Relaxed structures: NbRuIrCo

Hydrostatic pressure was applied to NbRuIrCo. The atoms and the lattice relaxed at each pressure.

NbRuIrCo (Pmmm), relaxed in LDA (VASP):
{"group": "Pmmm", "cell": {"a": 3.748, "b": 3.759, "c": 3.813}, "sites": [["Co", "1d", 0.5, 0, 0.5], ["Ir", "1g", 0, 0.5, 0.5], ["Nb", "1a", 0, 0, 0], ["Ru", "1f", 0.5, 0.5, 0]]}

NbRuIrCo (Pmmm), relaxed in HISS (our DFT code):
{"group": "Pmmm", "cell": {"a": 3.709, "b": 3.771, "c": 3.835}, "sites": [["Co", "1g", 0, 0.5, 0.5], ["Ir", "1d", 0.5, 0, 0.5], ["Nb", "1a", 0, 0, 0], ["Ru", "1f", 0.5, 0.5, 0]]}

NbRuIrCo (Pmmm), relaxed in optB88-vdW (SIESTA):
{"group": "Pmmm", "cell": {"a": 3.791, "b": 3.826, "c": 3.88}, "sites": [["Co", "1g", 0, 0.5, 0.5], ["Ir", "1d", 0.5, 0, 0.5], ["Nb", "1a", 0, 0, 0], ["Ru", "1f", 0.5, 0.5, 0]]}

NbRuIrCo (Pmmm), at 1.5 GPa, relaxed in r2SCAN (our DFT code):
{"group": "Pmmm", "cell": {"a": 3.757, "b": 3.786, "c": 3.848}, "sites": [["Co", "1g", 0, 0.5, 0.5], ["Ir", "1d", 0.5, 0, 0.5], ["Nb", "1a", 0, 0, 0], ["Ru", "1f", 0.5, 0.5, 0]]}

NbRuIrCo (Pmmm), at 1.5 GPa, relaxed in PBEsol (our DFT code):
{"group": "Pmmm", "cell": {"a": 3.752, "b": 3.762, "c": 3.822}, "sites": [["Co", "1g", 0, 0.5, 0.5], ["Ir", "1d", 0.5, 0, 0.5], ["Nb", "1a", 0, 0, 0], ["Ru", "1f", 0.5, 0.5, 0]]}

NbRuIrCo (Pmmm), at 1.5 GPa, relaxed in HISS (our DFT code):
{"group": "Pmmm", "cell": {"a": 3.704, "b": 3.764, "c": 3.829}, "sites": [["Co", "1g", 0, 0.5, 0.5], ["Ir", "1d", 0.5, 0, 0.5], ["Nb", "1a", 0, 0, 0], ["Ru", "1f", 0.5, 0.5, 0]]}

NbRuIrCo (Pmmm), at 1.5 GPa, relaxed in HSE06 (our DFT code):
{"group": "Pmmm", "cell": {"a": 3.722, "b": 3.771, "c": 3.84}, "sites": [["Co", "1g", 0, 0.5, 0.5], ["Ir", "1d", 0.5, 0, 0.5], ["Nb", "1a", 0, 0, 0], ["Ru", "1f", 0.5, 0.5, 0]]}

NbRuIrCo (Pmmm), at 1.5 GPa, relaxed in optB88-vdW (SIESTA):
{"group": "Pmmm", "cell": {"a": 3.786, "b": 3.819, "c": 3.873}, "sites": [["Co", "1g", 0, 0.5, 0.5], ["Ir", "1d", 0.5, 0, 0.5], ["Nb", "1a", 0, 0, 0], ["Ru", "1f", 0.5, 0.5, 0]]}

NbRuIrCo (Pmmm), at 3 GPa, relaxed in r2SCAN (our DFT code):
{"group": "Pmmm", "cell": {"a": 3.751, "b": 3.779, "c": 3.841}, "sites": [["Co", "1g", 0, 0.5, 0.5], ["Ir", "1d", 0.5, 0, 0.5], ["Nb", "1a", 0, 0, 0], ["Ru", "1f", 0.5, 0.5, 0]]}

NbRuIrCo (Pmmm), at 3 GPa, relaxed in PBEsol (our DFT code):
{"group": "Pmmm", "cell": {"a": 3.746, "b": 3.755, "c": 3.816}, "sites": [["Co", "1g", 0, 0.5, 0.5], ["Ir", "1d", 0.5, 0, 0.5], ["Nb", "1a", 0, 0, 0], ["Ru", "1f", 0.5, 0.5, 0]]}

NbRuIrCo (Pmmm), at 3 GPa, relaxed in HISS (our DFT code):
{"group": "Pmmm", "cell": {"a": 3.699, "b": 3.758, "c": 3.823}, "sites": [["Co", "1g", 0, 0.5, 0.5], ["Ir", "1d", 0.5, 0, 0.5], ["Nb", "1a", 0, 0, 0], ["Ru", "1f", 0.5, 0.5, 0]]}

NbRuIrCo (Pmmm), at 3 GPa, relaxed in HSE06 (our DFT code):
{"group": "Pmmm", "cell": {"a": 3.717, "b": 3.764, "c": 3.834}, "sites": [["Co", "1g", 0, 0.5, 0.5], ["Ir", "1d", 0.5, 0, 0.5], ["Nb", "1a", 0, 0, 0], ["Ru", "1f", 0.5, 0.5, 0]]}

NbRuIrCo (Pmmm), at 3 GPa, relaxed in optB88-vdW (SIESTA):
{"group": "Pmmm", "cell": {"a": 3.781, "b": 3.811, "c": 3.866}, "sites": [["Co", "1g", 0, 0.5, 0.5], ["Ir", "1d", 0.5, 0, 0.5], ["Nb", "1a", 0, 0, 0], ["Ru", "1f", 0.5, 0.5, 0]]}

NbRuIrCo (Pmmm), at 4.5 GPa, relaxed in r2SCAN (our DFT code):
{"group": "Pmmm", "cell": {"a": 3.746, "b": 3.773, "c": 3.835}, "sites": [["Co", "1g", 0, 0.5, 0.5], ["Ir", "1d", 0.5, 0, 0.5], ["Nb", "1a", 0, 0, 0], ["Ru", "1f", 0.5, 0.5, 0]]}

NbRuIrCo (Pmmm), at 4.5 GPa, relaxed in PBEsol (our DFT code):
{"group": "Pmmm", "cell": {"a": 3.74, "b": 3.749, "c": 3.81}, "sites": [["Co", "1g", 0, 0.5, 0.5], ["Ir", "1d", 0.5, 0, 0.5], ["Nb", "1a", 0, 0, 0], ["Ru", "1f", 0.5, 0.5, 0]]}

NbRuIrCo (Pmmm), at 4.5 GPa, relaxed in HISS (our DFT code):
{"group": "Pmmm", "cell": {"a": 3.694, "b": 3.751, "c": 3.818}, "sites": [["Co", "1g", 0, 0.5, 0.5], ["Ir", "1d", 0.5, 0, 0.5], ["Nb", "1a", 0, 0, 0], ["Ru", "1f", 0.5, 0.5, 0]]}

NbRuIrCo (Pmmm), at 4.5 GPa, relaxed in HSE06 (our DFT code):
{"group": "Pmmm", "cell": {"a": 3.711, "b": 3.758, "c": 3.828}, "sites": [["Co", "1g", 0, 0.5, 0.5], ["Ir", "1d", 0.5, 0, 0.5], ["Nb", "1a", 0, 0, 0], ["Ru", "1f", 0.5, 0.5, 0]]}

NbRuIrCo (Pmmm), at 4.5 GPa, relaxed in optB88-vdW (SIESTA):
{"group": "Pmmm", "cell": {"a": 3.774, "b": 3.802, "c": 3.86}, "sites": [["Co", "1g", 0, 0.5, 0.5], ["Ir", "1d", 0.5, 0, 0.5], ["Nb", "1a", 0, 0, 0], ["Ru", "1f", 0.5, 0.5, 0]]}

NbRuIrCo (Pmmm), at 6 GPa, relaxed in r2SCAN (our DFT code):
{"group": "Pmmm", "cell": {"a": 3.74, "b": 3.766, "c": 3.83}, "sites": [["Co", "1g", 0, 0.5, 0.5], ["Ir", "1d", 0.5, 0, 0.5], ["Nb", "1a", 0, 0, 0], ["Ru", "1f", 0.5, 0.5, 0]]}

NbRuIrCo (Pmmm), at 6 GPa, relaxed in PBEsol (our DFT code):
{"group": "Pmmm", "cell": {"a": 3.735, "b": 3.743, "c": 3.805}, "sites": [["Co", "1g", 0, 0.5, 0.5], ["Ir", "1d", 0.5, 0, 0.5], ["Nb", "1a", 0, 0, 0], ["Ru", "1f", 0.5, 0.5, 0]]}

NbRuIrCo (Pmmm), at 6 GPa, relaxed in LDA (VASP):
{"group": "Pmmm", "cell": {"a": 3.724, "b": 3.737, "c": 3.791}, "sites": [["Co", "1d", 0.5, 0, 0.5], ["Ir", "1g", 0, 0.5, 0.5], ["Nb", "1a", 0, 0, 0], ["Ru", "1f", 0.5, 0.5, 0]]}

NbRuIrCo (Pmmm), at 6 GPa, relaxed in HISS (our DFT code):
{"group": "Pmmm", "cell": {"a": 3.689, "b": 3.745, "c": 3.812}, "sites": [["Co", "1g", 0, 0.5, 0.5], ["Ir", "1d", 0.5, 0, 0.5], ["Nb", "1a", 0, 0, 0], ["Ru", "1f", 0.5, 0.5, 0]]}

NbRuIrCo (Pmmm), at 6 GPa, relaxed in HSE06 (our DFT code):
{"group": "Pmmm", "cell": {"a": 3.706, "b": 3.752, "c": 3.822}, "sites": [["Co", "1g", 0, 0.5, 0.5], ["Ir", "1d", 0.5, 0, 0.5], ["Nb", "1a", 0, 0, 0], ["Ru", "1f", 0.5, 0.5, 0]]}

NbRuIrCo (Pmmm), at 6 GPa, relaxed in optB88-vdW (SIESTA):
{"group": "Pmmm", "cell": {"a": 3.769, "b": 3.795, "c": 3.854}, "sites": [["Co", "1g", 0, 0.5, 0.5], ["Ir", "1d", 0.5, 0, 0.5], ["Nb", "1a", 0, 0, 0], ["Ru", "1f", 0.5, 0.5, 0]]}
